Tetragonal Na2MgSbH from first principles

Na2MgSbH was derived from Na2CaSbH (P4/mmm) by replacing Ca by Mg.

Method
r2SCAN: meta-GGA DFT (VASP), gave the structure
PBEsol: plane-wave DFT (Quantum ESPRESSO), relaxed for itself
PET-MAD-S 1.6: machine-learned potential, relaxed for itself
vdW-DF2: plane-wave DFT (VASP), relaxed for itself

Computing times, on virtual CPUs of a shared Intel Xeon server
Method | k-points | One run
r2SCAN (VASP) | 8×8×8 | not given
r2SCAN (GPAW) | 8×8×8 | 3.2 min on 2 CPUs
PBEsol (Quantum ESPRESSO) | 8×8×8 | not given
vdW-DF2 (VASP) | 8×8×8 | not given
SCAN (VASP) | 8×8×8 | not given
HSE06 (VASP) | 8×8×8 | not given
PET-MAD-S 1.6 | n/a | under 1 s on 1 CPU
One run is the wall time to compute the 5-atom cell from scratch, at fixed geometry with those k-points, plus any analysis of its bands, orbitals and charges, which differs between methods. HSE06 (VASP) takes its exact exchange from every second k-point along each axis.

A machine-learned potential finds that this structure, once disturbed, distorts and gains at least 18 meV per atom. vdW-DF2 is the second nonlocal van der Waals functional, made for molecules. The density of states is a broadened average over interpolated bands, and can be 20% or more from the value at the Fermi level itself.

Structure
Tetragonal, P4/mmm (No. 123), with a = 4.448 Å, c = 4.832 Å
H 1b (0, 0, 1/2)
Na 2e (0, 1/2, 1/2)
Mg 1a (0, 0, 0)
Sb 1c (1/2, 1/2, 0)

Properties
Formation energy (eV/atom): r2SCAN gives −0.395, PBEsol gives −0.307, PET-MAD-S 1.6 gives −0.404, vdW-DF2 gives −0.345
Volume per atom (Å³): r2SCAN gives 19.12, PBEsol gives 19.01, PET-MAD-S 1.6 gives 19.07, vdW-DF2 gives 20.55
Bulk modulus (GPa): PET-MAD-S 1.6 gives 33
Density of states at E_F (states/eV per atom): r2SCAN gives 0.12, PBEsol gives 0.15, vdW-DF2 gives 0.17
Highest phonon at Γ (cm⁻¹): PET-MAD-S 1.6 gives 903, vdW-DF2 gives 854

It has no band gap in r2SCAN, and the states at the Fermi level are mainly Sb p. It has none in HSE06 either.

Stability
At 0 K, vdW-DF2 finds it unstable, with imaginary vibration at the zone centre (down to 473i cm⁻¹).